Tetragonal Cs2AgCuBr5Cl from first principles

Cs2AgCuBr5Cl was built from Cs2AgCuBr6 (I4/mmm) by replacing 16.7% of the Br by Cl in an ordered pattern.

How was it computed?
We optimised the atoms and lattice with plane-wave r2SCAN in VASP, keeping the symmetry. For comparison we relaxed it with PBEsol (VASP) and the machine-learned potential SevenNet-l3i5.

Computing times, on virtual CPUs of a shared AMD EPYC server
Method | k-points | One run
r2SCAN (VASP) | 5×5×5 | not given
PBEsol (VASP) | 5×5×5 | not given
rSCAN (Quantum ESPRESSO) | 5×5×5 | 25 min on 8 CPUs
HSE06 (Quantum ESPRESSO) | 3×3×3 | 30 min on 16 CPUs
SevenNet-l3i5 | n/a | under 1 s on 1 CPU
One run is the wall time to compute the 10-atom cell from scratch, at fixed geometry with those k-points, plus any analysis of its bands, orbitals and charges, which differs between methods.

The formation energy's elemental references include the Br2 molecule. Optical values are for the mean permittivity over polarisations, from direct transitions, broadened by 0.1 eV or more, and lack excitons, local fields and phonons. They have a k-mesh of their own (8×8×8), which can leave them a few per cent off. The onset of absorption is not the band gap. In tests on known crystals, it was typically 23% too low in PBEsol and 8% too low in r2SCAN.

What does the calculation predict?
Method | Band gap (eV) | Formation energy (eV/atom) | Volume per atom (Å³) | Onset of strong absorption (10 per μm), in eV
r2SCAN | 0.11 | −1.243 | 31.29 | 0.25
PBEsol | 0.00 | −1.093 | 29.64 | n/a
SevenNet-l3i5 | n/a | −1.049 | 33.29 | n/a

The hybrid MN12-SX in the program VASP has no result, as it failed a test of convergence.

What is known of its stability?
At 0 K, SevenNet-l3i5 finds no imaginary vibration in a supercell of 80 atoms.

Where are the atoms?
The crystal is tetragonal (I4mm). Its primitive cell in JSON:
{"lattice_angstrom": [[-3.737, -3.737, 5.6006], [3.737, 3.737, 5.6006], [-3.737, 3.737, -5.6006]], "species": ["Cu", "Cl", "Br", "Br", "Br", "Br", "Br", "Ag", "Cs", "Cs"], "fractional": [[0.4992, 0.4992, 0.0], [0.2213, 0.2213, 0.0], [0.7805, 0.7805, 0.0], [0.2734, 0.2734, 0.5491], [0.7243, 0.7243, 0.4509], [0.2734, 0.7243, 0.0], [0.7243, 0.2734, 0.0], [0.0063, 0.0063, 0.0], [0.7486, 0.2486, 0.5], [0.2486, 0.7486, 0.5]]}